Relaxed structures: SnPtS3Se

In SnPtS3Se, one Se atom in 6 (next to 3 Sn) was replaced by P, As or Sb. All runs used one cell of 36 atoms, in which the atoms and the lattice relaxed.

P substituting for Se (next to 3 Sn) in SnPtS3Se (Cm), 1 in 6, relaxed in r2SCAN+D3(BJ):
36
Lattice="6.4301 -5.5007 -0.337 -6.4301 -5.5007 0.337 -0.5448 -5.5007 -10.7743" pbc="T T T"
Pt -0.615 -12.839 -10.766
Pt -0.615 -9.163 -10.766
S 3.751 -11.001 -9.851
S -2.656 -12.831 -9.519
S -2.656 -9.172 -9.519
S -0.013 -14.681 -9.341
S 0.007 -11.001 -9.342
S -0.013 -7.321 -9.341
Pt 4.417 -9.167 -8.414
Pt -2 -11.001 -8.082
Pt -2.014 -7.335 -8.077
S 2.349 -9.133 -7.239
S -4.088 -11.001 -6.946
S -4.081 -7.369 -6.902
Se -1.136 -12.844 -6.64
Se -1.136 -9.158 -6.64
Se -1.167 -5.501 -6.624
Sn 2.941 -11.001 -5.587
Sn 3.012 -7.285 -5.52
Sn -3.418 -9.217 -5.183
S 0.65 -11.001 -4.419
S 0.668 -7.343 -4.405
S 0.668 -3.658 -4.405
P 3.819 -5.501 -3.857
Se 3.839 -9.2 -3.804
Se -2.591 -7.302 -3.467
Sn 1.406 -9.162 -2.745
Sn 1.536 -5.501 -2.726
Sn -5.024 -7.34 -2.408
S -0.793 -9.178 -1.388
S -0.711 -5.501 -1.385
S -0.793 -1.823 -1.388
S 2.05 -7.369 -1.034
S 2.05 -3.632 -1.034
S -4.412 -5.501 -0.729
Pt 6.333 -5.501 -0.338

P substituting for Se (next to 3 Sn) in SnPtS3Se (Cm), 1 in 6, relaxed in rVV10:
36
Lattice="6.3311 -5.6367 -0.4514 -6.3311 -5.6367 0.4514 -0.3554 -5.6367 -10.9784" pbc="T T T"
Pt -0.423 -13.157 -10.962
Pt -0.423 -9.39 -10.962
S 3.815 -11.273 -10.119
S -2.493 -13.149 -9.673
S -2.493 -9.398 -9.673
S 0.194 -15.044 -9.513
S 0.216 -11.273 -9.511
S 0.194 -7.503 -9.513
Pt 4.492 -9.393 -8.656
Pt -1.825 -11.273 -8.213
Pt -1.839 -7.517 -8.205
S 2.395 -9.355 -7.464
S -3.948 -11.273 -7.058
S -3.937 -7.555 -7.013
Se -0.95 -13.16 -6.743
Se -0.95 -9.386 -6.743
Se -0.979 -5.637 -6.728
Sn 2.974 -11.273 -5.767
Sn 3.054 -7.452 -5.686
Sn -3.277 -9.458 -5.234
S 0.644 -11.273 -4.537
S 0.668 -7.527 -4.526
S 0.668 -3.746 -4.526
P 3.876 -5.637 -3.976
Se 3.891 -9.428 -3.928
Se -2.44 -7.482 -3.477
Sn 1.424 -9.387 -2.813
Sn 1.558 -5.637 -2.798
Sn -4.907 -7.523 -2.361
S -0.811 -9.406 -1.396
S -0.731 -5.637 -1.39
S -0.811 -1.868 -1.396
S 2.074 -7.549 -1.064
S 2.074 -3.725 -1.064
S -4.289 -5.637 -0.643
Pt 6.237 -5.637 -0.444

As substituting for Se (next to 3 Sn) in SnPtS3Se (Cm), 1 in 6, relaxed in r2SCAN+D3(BJ):
36
Lattice="6.5656 -5.444 -0.2362 -6.5656 -5.444 0.2362 -0.7391 -5.444 -10.9288" pbc="T T T"
Pt 5.749 -10.888 -11.158
Pt -0.804 -12.707 -10.914
Pt -0.804 -9.069 -10.914
S 3.699 -10.888 -9.913
S -2.858 -12.703 -9.683
S -2.858 -9.072 -9.683
S -0.195 -14.524 -9.475
S -0.183 -10.888 -9.471
S -0.195 -7.252 -9.475
Pt 4.366 -9.073 -8.461
Pt -2.202 -10.888 -8.236
Pt -2.2 -7.258 -8.224
S 2.287 -9.055 -7.284
S -4.319 -10.888 -7.129
S -4.278 -7.277 -7.048
Se -1.329 -12.703 -6.773
Se -1.329 -9.073 -6.773
Se -1.333 -5.444 -6.754
Sn 2.922 -10.888 -5.612
Sn 2.912 -7.208 -5.613
Sn -3.654 -9.124 -5.377
S 0.657 -10.888 -4.432
S 0.632 -7.267 -4.419
S 0.632 -3.62 -4.419
Se 3.846 -9.069 -3.822
As 3.922 -5.444 -3.813
Se -2.72 -7.263 -3.585
Sn 1.41 -9.061 -2.741
Sn 1.515 -5.444 -2.722
Sn -5.155 -7.271 -2.505
S -0.786 -9.076 -1.388
S -0.72 -5.444 -1.399
S -0.786 -1.812 -1.388
S 2.06 -7.29 -1.019
S 2.06 -3.598 -1.019
S -4.523 -5.444 -0.827

As substituting for Se (next to 3 Sn) in SnPtS3Se (Cm), 1 in 6, relaxed in rVV10:
36
Lattice="6.3528 -5.6399 -0.4466 -6.3528 -5.6399 0.4466 -0.3677 -5.6399 -11.0078" pbc="T T T"
Pt -0.445 -13.166 -10.986
Pt -0.445 -9.393 -10.986
S 3.816 -11.28 -10.148
S -2.517 -13.158 -9.701
S -2.517 -9.402 -9.701
S 0.173 -15.054 -9.543
S 0.192 -11.28 -9.535
S 0.173 -7.505 -9.543
Pt 4.495 -9.402 -8.683
Pt -1.847 -11.28 -8.239
Pt -1.858 -7.518 -8.236
S 2.396 -9.368 -7.485
S -3.97 -11.28 -7.082
S -3.957 -7.552 -7.039
Se -0.963 -13.173 -6.779
Se -0.963 -9.386 -6.779
Se -0.994 -5.64 -6.756
Sn 2.991 -11.28 -5.776
Sn 3.047 -7.481 -5.727
Sn -3.306 -9.438 -5.281
S 0.658 -11.28 -4.544
S 0.673 -7.533 -4.532
S 0.673 -3.747 -4.532
Se 3.904 -9.439 -3.937
As 3.986 -5.64 -3.93
Se -2.449 -7.481 -3.49
Sn 1.439 -9.389 -2.813
Sn 1.54 -5.64 -2.781
Sn -4.914 -7.53 -2.367
S -0.811 -9.416 -1.402
S -0.74 -5.64 -1.388
S -0.811 -1.864 -1.402
S 2.065 -7.559 -1.052
S 2.065 -3.721 -1.052
S -4.31 -5.64 -0.648
Pt 6.256 -5.64 -0.441

Sb substituting for Se (next to 3 Sn) in SnPtS3Se (Cm), 1 in 6, relaxed in r2SCAN+D3(BJ):
36
Lattice="6.6402 -5.444 -0.211 -6.6402 -5.444 0.211 -0.7983 -5.444 -10.9839" pbc="T T T"
Pt 5.769 -10.888 -11.189
Pt -0.873 -12.71 -10.958
Pt -0.873 -9.067 -10.958
S 3.711 -10.888 -9.955
S -2.936 -12.707 -9.74
S -2.936 -9.07 -9.74
S -0.263 -14.523 -9.524
S -0.257 -10.888 -9.506
S -0.263 -7.253 -9.524
Pt 4.369 -9.077 -8.495
Pt -2.284 -10.888 -8.293
Pt -2.271 -7.255 -8.284
S 2.28 -9.08 -7.317
S -4.423 -10.888 -7.213
S -4.36 -7.252 -7.106
Se -1.412 -12.706 -6.83
Se -1.412 -9.07 -6.83
Se -1.392 -5.444 -6.811
Sn 2.867 -7.221 -5.689
Sn -3.773 -9.111 -5.478
Sn -3.681 -5.444 -5.409
S 0.701 -10.888 -4.44
S 0.632 -7.263 -4.418
S 0.632 -3.625 -4.418
Se 3.867 -9.038 -3.844
Sb 4.13 -5.444 -3.724
Se -2.773 -7.295 -3.633
Sn 1.443 -9.053 -2.738
Sn 1.496 -5.444 -2.693
Sn -5.198 -7.279 -2.527
S -0.776 -9.073 -1.389
S -0.732 -5.444 -1.394
S -0.776 -1.815 -1.389
S 2.052 -7.295 -0.993
S 2.052 -3.593 -0.993
S -4.587 -5.444 -0.851

Sb substituting for Se (next to 3 Sn) in SnPtS3Se (Cm), 1 in 6, relaxed in rVV10:
36
Lattice="6.4847 -5.5886 -0.3528 -6.4847 -5.5886 0.3528 -0.5511 -5.5886 -11.1749" pbc="T T T"
Pt 5.86 -11.177 -11.512
Pt -0.629 -13.047 -11.138
Pt -0.629 -9.308 -11.138
S 3.774 -11.177 -10.228
S -2.716 -13.043 -9.872
S -2.716 -9.311 -9.872
S -0.001 -14.909 -9.687
S 0.007 -11.177 -9.666
S -0.001 -7.446 -9.687
Pt 4.45 -9.318 -8.748
Pt -2.045 -11.177 -8.407
Pt -2.035 -7.447 -8.395
S 2.333 -9.312 -7.551
S -4.21 -11.177 -7.301
S -4.151 -7.454 -7.198
Se -1.151 -13.045 -6.928
Se -1.151 -9.309 -6.928
Se -1.146 -5.589 -6.899
Sn 2.92 -7.415 -5.871
Sn -3.565 -9.35 -5.518
Sn -3.491 -5.589 -5.453
S 0.68 -11.177 -4.563
S 0.635 -7.466 -4.552
S 0.635 -3.711 -4.552
Se 3.922 -9.301 -3.968
Sb 4.175 -5.589 -3.84
Se -2.562 -7.465 -3.615
Sn 1.469 -9.29 -2.808
Sn 1.49 -5.589 -2.764
Sn -5.016 -7.476 -2.455
S -0.798 -9.324 -1.395
S -0.76 -5.589 -1.392
S -0.798 -1.853 -1.395
S 2.066 -7.488 -1.026
S 2.066 -3.689 -1.026
S -4.415 -5.589 -0.74
